Crystal record: InGeTe3 (P-31m)

The starting structure is a calculated one, made by putting other elements into a structure from the Materials Project or the Crystallography Open Database and relaxing it with the learned potential PET-OMat.

Method
r2SCAN+D3(BJ): meta-GGA DFT (our DFT code), gave the structure
HSE06+D3(BJ): hybrid DFT (our DFT code), relaxed for itself
rVV10: plane-wave DFT (our DFT code), relaxed for itself

Computing times, on virtual CPUs of a shared AMD EPYC server
Method | k-points | One run
r2SCAN+D3(BJ) (our DFT code) | 5×5×4 | 66 s on 1 CPU
r2SCAN+D3(BJ) (VASP) | 5×5×4 | not given
rVV10 (our DFT code) | 5×5×4 | 47 s on 1 CPU
r2SCAN+D3(BJ)-ATM (our DFT code) | 5×5×4 | 35 s on 1 CPU
SCAN+rVV10 (VASP) | 5×5×4 | not given
HISS (our DFT code) | 3×3×2 | 54 s on 2 CPUs
HSE06+D3(BJ) (our DFT code) | 3×3×2 | 52 s on 2 CPUs
One run is the wall time to compute the 10-atom cell from scratch, at fixed geometry with those k-points, plus any analysis of its bands, orbitals and charges, which differs between methods. Semilocal runs correct the energies, forces and stresses of HISS (our DFT code) and HSE06+D3(BJ) (our DFT code) for a coarse k-mesh, and a single run's time leaves them out.

Spin-orbit coupling is left out of the properties listed below, though the crystal holds Te. HSE06+D3(BJ) (our DFT code): In tests on layered crystals, this functional made a layer's own lattice about 1% too small, and put the layers about 3% too close. The HSE06+D3(BJ) k-mesh is coarse, which can put its gap about 0.05 eV off.

Structure
The crystal is trigonal (P-31m). Its primitive cell in POSCAR format:
InGeTe3
1.0
7.1443 0 0
-3.5721 6.1871 0
0 0 7.2273
Ge In Te
2 2 6
Direct
0 0 0.1663
0 0 0.8337
0.3333 0.6667 0
0.6667 0.3333 0
0.3467 0 0.2632
0.6533 0 0.7368
0 0.3467 0.2632
0 0.6533 0.7368
0.6533 0.6533 0.2632
0.3467 0.3467 0.7368

Properties
Property | r2SCAN+D3(BJ) | HSE06+D3(BJ) | rVV10
Band gap (eV) | 0.77 | 0.69 | 0.04
Formation energy (eV/atom) | −0.268 | −0.241 | −0.160
Volume per atom (Å³) | 31.95 | 29.66 | 32.98
Bulk modulus (GPa) | 26 | n/a | 27

In r2SCAN+D3(BJ) the gap is indirect; the valence edge is mainly Te p; the conduction edge is mainly Te p and In s. The hybrid HISS in our DFT code disagrees on the band gap, giving 1.21 eV.

Experiment
A sample of this composition has been made, with a cell that fits R-3 (Lefèvre et al., 2017).

Stability
At 0 K, rVV10 finds no imaginary vibration at the zone centre.